CsRbMn2O3 (Pnma)

The starting structure is that of Cs2Sn2O3 (Pnma), with Sn replaced by Mn, and the Cs on one of its sites replaced by Rb.

VASP relaxed the atoms and the lattice in PBE+U, with PBE PAW potentials (O, Mn_pv, Rb_sv, Cs_sv), a 520 eV cutoff, Gaussian smearing of 0.05 eV, U = 3.9 eV on Mn d and 2×4×3 k-points along the computed cell's own vectors. r2SCAN was run once at that geometry, with no U, from the same starting spins. The spins are collinear and spin–orbit coupling is left out, so no moment has an orbital part. An atom's moment is the part within a sphere round it, so the atoms' moments needn't add up to the cell's. In a test, such moments on V to Ni lay typically 0.2 to 0.4 μB from measured ordered moments. In a test, a search of spin orders like the one below ended with antiparallel spins for three in four known antiferromagnets, and with parallel ones for seven in eight ferromagnets.

Computing times, on virtual CPUs of a shared Intel Xeon server
Method | k-points | Work | Runs | Total CPU time
PBE+U (VASP) | 2×4×3 | 1 cell of 28 atoms, relaxed | 8 | 7.1 h
r2SCAN (VASP) | 2×4×3 | 1 cell of 28 atoms, fixed geometry | 1 | 1.9 h
A total includes any relaxation, mostly from another method's geometry, and further runs for band edges, spin states, other properties or references, whose cells and meshes can differ.

A machine-learned potential finds that the relaxed structure, once disturbed, distorts and gains about 10 meV per atom or more. The atoms moved far, or the cell changed much in shape, as it relaxed. So its bonds may not be those of the starting structure. The PBE+U formation energy is against the pure elements, each relaxed by the same method but with no U on Mn. It includes the fitted corrections of Wang et al. (2021) that the Materials Project uses: −0.687 eV for each O and −1.668 eV for each Mn. In a test on known compounds, such values lay typically 0.05 eV per atom from measured enthalpies, and over 0.18 in one case of ten. It doesn't show whether the crystal is stable against other compounds.

Property | Method and value
Net spin moment of the 28-atom cell | PBE+U gives 0.00 μB, r2SCAN gives 0.00 μB
Formation energy | PBE+U gives −1.633 eV/atom
Volume | PBE+U gives 24.44 Å³ per atom

In PBE+U the state given has antiparallel spins that cancel, and a gap at the computed k-points. Its spins started with sizes of 5 μB on Mn. The crystal was first relaxed from a start with parallel spins, and two other patterns of signs were then tried at that geometry. The lower lay 72 meV per atom of Mn below the first state, so it was relaxed in its turn and is the one given. The first had parallel spins, with a net moment of 39.61 μB for this cell. An order that wasn't tried may lie lower. The relaxation kept the symmetry of the atoms and their starting spins. Any distortions of under 0.02 Å were then averaged out.

The crystal is orthorhombic (Pnma). Its 28-atom cell in extended XYZ format, in Å:
28
Lattice="12.1541 0 0 0 6.4293 0 0 0 8.7574" pbc="T T T"
O 4.258 0.02 1.297
O 7.896 3.235 7.46
O 1.819 6.409 5.676
O 10.335 3.194 3.081
O 7.896 6.409 7.46
O 4.258 3.194 1.297
O 10.335 0.02 3.081
O 1.819 3.235 5.676
O 1.424 1.607 8.723
O 10.73 4.822 0.034
O 4.653 4.822 4.345
O 7.501 1.607 4.413
Mn 1.794 1.607 6.772
Mn 10.36 4.822 1.986
Mn 4.283 4.822 2.393
Mn 7.871 1.607 6.364
Mn 3.243 1.607 0.733
Mn 8.911 4.822 8.024
Mn 2.834 4.822 5.112
Mn 9.32 1.607 3.645
Rb 4.656 1.607 4.157
Rb 7.499 4.822 4.601
Rb 1.421 4.822 8.535
Rb 10.733 1.607 0.222
Cs 0.767 1.607 3.281
Cs 11.387 4.822 5.476
Cs 5.31 4.822 7.66
Cs 6.844 1.607 1.097

Spin moments in μB, in the same order of atoms:
PBE+U: −0.01 −0.01 −0.01 −0.01 −0.01 −0.01 −0.01 −0.01 0.00 0.00 0.00 0.00 4.42 4.42 4.42 4.42 −4.41 −4.41 −4.41 −4.41 0.00 0.00 0.00 0.00 0.00 0.00 0.00 0.00
r2SCAN: −0.01 −0.01 −0.01 −0.01 −0.01 −0.01 −0.01 −0.01 0.00 0.00 0.00 0.00 4.23 4.23 4.23 4.23 −4.22 −4.22 −4.22 −4.22 0.00 0.00 0.00 0.00 0.00 0.00 0.00 0.00